Crystal record: Ni4Pt2Si3 (Amm2)

This crystal was modelled from Pd4Ge2Si3 (Amm2; itself made from Pd2Si by substitution) by replacing Ge by Pt, then replacing Pd by Ni.

How was it computed?
The geometry is from PBE (VASP, 450 eV cutoff) under symmetry constraints. Values from the machine-learned potential SevenNet-l3i5 and r2SCAN (VASP) follow a separate relaxation.

Computing times, on virtual CPUs of a shared server
Method | k-points | One run
PBE (VASP) | 10×6×6 | 3 min on 2 CPUs
r2SCAN (VASP) | 10×6×6 | 3.4 min on 12 CPUs
SevenNet-l3i5 | n/a | 1.4 s on 1 CPU
One run is the wall time to compute the 9-atom cell from scratch, at fixed geometry with those k-points, plus any analysis of its bands, orbitals and charges, which differs between methods.

The density of states is a broadened average over interpolated bands, and can be 20% or more from the value at the Fermi level itself. The properties listed below are for a state with no moment on Ni.

Where are the atoms?
data_Ni4Pt2Si3
_symmetry_space_group_name_H-M 'Amm2'
_symmetry_Int_Tables_number 38
_cell_length_a 3.32
_cell_length_b 11.063
_cell_length_c 6.258
_cell_angle_alpha 90
_cell_angle_beta 90
_cell_angle_gamma 90
loop_
_atom_site_label
_atom_site_fract_x
_atom_site_fract_y
_atom_site_fract_z
Si1 0 0.3407 0.0116
Si2 0.5 0 0.9919
Pt1 0 0.138 0.1376
Ni1 0 0 0.7383
Ni2 0.5 0 0.4076
Ni3 0.5 0.3201 0.282

What does the calculation predict?
Method | Formation energy (eV/atom) | Volume per atom (Å³) | Bulk modulus (GPa) | Density of states within 0.4 eV of E_F (states/eV per atom)
PBE | −0.568 | 12.77 | n/a | 0.27
SevenNet-l3i5 | −0.604 | 12.89 | 171 | n/a
r2SCAN | n/a | 12.48 | n/a | 0.24

It has no band gap in PBE, and the states at the Fermi level are mainly Ni d.

What is known of its stability?
At 0 K, SevenNet-l3i5 finds no imaginary vibration in a supercell of 18 atoms.